Relaxed structures: CuGaO2

In CuGaO2, every Ga atom was replaced by Al, Sc or In. Each began in the structure of CuGaO2, and the atoms and the lattice relaxed within its symmetry.

CuScO2 (R3m), relaxed in PBEsol:
{"group": "R3m", "cell": {"a": 3.43, "c": 14.492}, "sites": [["Cu", "3a", 0, 0, 0.0138], ["O", "3a", 0, 0, 0.3675], ["O", "3a", 0, 0, 0.8682], ["Sc", "3a", 0, 0, 0.5004]]}

CuInO2 (R3m), relaxed in PBEsol:
{"group": "R3m", "cell": {"a": 3.426, "c": 15.882}, "sites": [["Cu", "3a", 0, 0, 0.9844], ["In", "3a", 0, 0, 0.5048], ["O", "3a", 0, 0, 0.1241], ["O", "3a", 0, 0, 0.6367]]}

CuScO2 (R3m), held on the lattice of CuGaO2, relaxed in PBEsol:
{"group": "R3m", "cell": {"a": 3.245, "c": 15.588}, "sites": [["Cu", "3a", 0, 0, 0.011], ["O", "3a", 0, 0, 0.3715], ["O", "3a", 0, 0, 0.8732], ["Sc", "3a", 0, 0, 0.4942]]}
